Relaxed structures: Li2UN2

Films of Li2UN2 with (11-20) faces were cut to different thicknesses. Each has the bulk's composition, and bare surfaces. The in-plane lattice was held at the bulk's, and all atoms relaxed.

Li2UN2 (P-3m1), spin-polarized, relaxed in PBEsol:
{"group": "P-3m1", "cell": {"a": 3.448, "c": 5.48}, "sites": [["Li", "2d", "1/3", "2/3", 0.3928], ["N", "2d", "1/3", "2/3", 0.776], ["U", "1a", 0, 0, 0]]}

Li2UN2 (P-3m1), spin-polarized, relaxed in PBEsol+D4:
{"group": "P-3m1", "cell": {"a": 3.431, "c": 5.441}, "sites": [["Li", "2d", "1/3", "2/3", 0.3933], ["N", "2d", "1/3", "2/3", 0.7741], ["U", "1a", 0, 0, 0]]}

The (11-20) surface of Li2UN2 (P-3m1), 3.4 Å film, spin-polarized, relaxed in PBEsol:
10
Lattice="5.4797 0 0 0 5.9729 0 0 0 14.7242" pbc="T T F"
Li 3.104 1.143 6.335
Li 2.376 4.83 6.335
U 0 2.986 6.604
N 1.198 1.204 6.875
N 4.282 4.769 6.875
N 4.282 1.783 7.849
N 1.198 4.19 7.849
U 0 0 8.12
Li 2.376 1.843 8.39
Li 3.104 4.13 8.39

The (11-20) surface of Li2UN2 (P-3m1), 3.4 Å film, spin-polarized, relaxed in PBEsol+D4:
10
Lattice="5.446 0 0 0 5.9408 0 0 0 14.7242" pbc="T T F"
Li 3.123 1.09 6.362
Li 2.324 4.85 6.362
U 0 2.97 6.586
N 1.194 1.162 6.862
N 4.252 4.779 6.862
N 4.252 1.808 7.862
N 1.194 4.133 7.862
U 0 0 8.138
Li 2.324 1.88 8.362
Li 3.123 4.061 8.362

The (11-20) surface of Li2UN2 (P-3m1), 5.2 Å film, spin-polarized, relaxed in PBEsol:
15
Lattice="5.4797 0 0 0 5.9729 0 0 0 16.4484" pbc="T T F"
Li 2.625 1.452 5.654
Li 2.854 4.521 5.654
U 0 2.986 6.533
N 1.053 1.256 6.712
N 4.427 4.716 6.712
U 0 0 8.224
Li 2.312 1.895 8.224
N 4.401 2.059 8.224
N 1.079 3.914 8.224
Li 3.168 4.078 8.224
N 1.053 1.256 9.736
N 4.427 4.716 9.736
U 0 2.986 9.915
Li 2.625 1.452 10.794
Li 2.854 4.521 10.794

The (11-20) surface of Li2UN2 (P-3m1), 5.2 Å film, spin-polarized, relaxed in PBEsol+D4:
15
Lattice="5.446 0 0 0 5.9408 0 0 0 16.4484" pbc="T T F"
Li 2.653 1.428 5.695
Li 2.793 4.513 5.695
U 0 2.97 6.529
N 1.059 1.243 6.713
N 4.387 4.698 6.713
U 0 0 8.224
Li 2.293 1.891 8.224
N 4.366 2.05 8.224
N 1.08 3.891 8.224
Li 3.153 4.049 8.224
N 1.059 1.243 9.735
N 4.387 4.698 9.735
U 0 2.97 9.92
Li 2.653 1.428 10.754
Li 2.793 4.513 10.754

The (11-20) surface of Li2UN2 (P-3m1), 6.9 Å film, spin-polarized, relaxed in PBEsol:
20
Lattice="5.4797 0 0 0 5.9729 0 0 0 18.1726" pbc="T T F"
Li 3.107 1.158 6.44
Li 2.373 4.815 6.44
U 0 2.986 6.552
N 1.17 1.213 6.772
N 4.31 4.76 6.772
U 0 0 8.142
N 4.267 1.999 8.128
N 1.212 3.974 8.128
Li 2.125 2.048 8.31
Li 3.355 3.925 8.31
Li 3.355 0.938 9.862
Li 2.125 5.034 9.862
N 1.212 0.988 10.044
U 0 2.986 10.031
N 4.267 4.985 10.044
N 4.31 1.774 11.401
N 1.17 4.199 11.401
U 0 0 11.621
Li 2.373 1.829 11.733
Li 3.107 4.144 11.733

The (11-20) surface of Li2UN2 (P-3m1), 6.9 Å film, spin-polarized, relaxed in PBEsol+D4:
20
Lattice="5.446 0 0 0 5.9408 0 0 0 18.1726" pbc="T T F"
Li 3.105 1.132 6.442
Li 2.341 4.809 6.442
U 0 2.97 6.547
N 1.171 1.195 6.771
N 4.275 4.746 6.771
N 4.235 1.991 8.127
N 1.211 3.95 8.127
U 0 0 8.152
Li 2.121 2.033 8.302
Li 3.325 3.908 8.302
Li 3.325 0.937 9.87
Li 2.121 5.003 9.87
N 1.211 0.98 10.045
U 0 2.97 10.021
N 4.235 4.961 10.045
N 4.275 1.775 11.401
N 1.171 4.165 11.401
U 0 0 11.626
Li 2.341 1.839 11.73
Li 3.105 4.102 11.73
